Ba3CaSn2Bi2 (Fmmm)

Ba3CaSn2Bi2 was modelled from Ca2SnBi (P4/mmm) by replacing 75% of the Ca by Ba in an ordered pattern.

The geometry is from r2SCAN (500 eV cutoff) under symmetry constraints. Values from the hybrid HSE06, PBEsol and the machine-learned potential PET-OMat-S follow a separate relaxation.

Computing times, on virtual CPUs of a shared Intel Xeon server
Method | k-points | One run
r2SCAN | 8×8×8 | 3.1 min on 2 CPUs
PBEsol | 8×8×8 | 3 min on 1 CPU
r2SCAN+SOC | 8×8×8 | 3.5 min on 4 CPUs
HSE06 | 7×7×7 | 68 s on 16 CPUs
PET-OMat-S | n/a | under 1 s on 1 CPU
One run is the wall time to compute the 8-atom cell from scratch, at fixed geometry with those k-points, plus any analysis of its bands, orbitals and charges, which differs between methods.

A machine-learned potential finds that this structure, once disturbed, distorts and gains at least 44 meV per atom. HSE06 tends to make a metal's bands too wide and its moments too large, so a GGA is often nearer to measurement. The density of states is a broadened average over interpolated bands, and can be 20% or more from the value at the Fermi level itself.

Property | r2SCAN | HSE06 | PBEsol | PET-OMat-S
Formation energy (eV/atom) | −0.764 | −0.704 | −0.707 | −0.615
Volume per atom (Å³) | 35.97 | 35.73 | 33.99 | 36.59
Bulk modulus (GPa) | n/a | n/a | 34 | 28
Density of states within 0.4 eV of E_F (states/eV per atom) | 0.48 | 0.43 | 0.53 | n/a
Shear modulus (GPa) | n/a | n/a | 20 | 11
Debye temperature from elasticity (K) | n/a | n/a | 176 | 130

It has no band gap in r2SCAN. It has none in HSE06 either.

At 0 K, r2SCAN finds it unstable, with imaginary vibration at the zone centre (down to 38i cm⁻¹).

The crystal is orthorhombic (Fmmm). Its primitive cell in POSCAR format:
Ba3CaSn2Bi2
1.0
5.4442 0 4.8306
0 5.4708 4.8306
-5.4442 0 4.8306
Ba Ca Sn Bi
3 1 2 2
Direct
0 0.5 0
0.5 0.5 0.5
0.5 0 0
0 0 0.5
0 0 0
0.5 0 0.5
0 0.5 0.5
0.5 0.5 0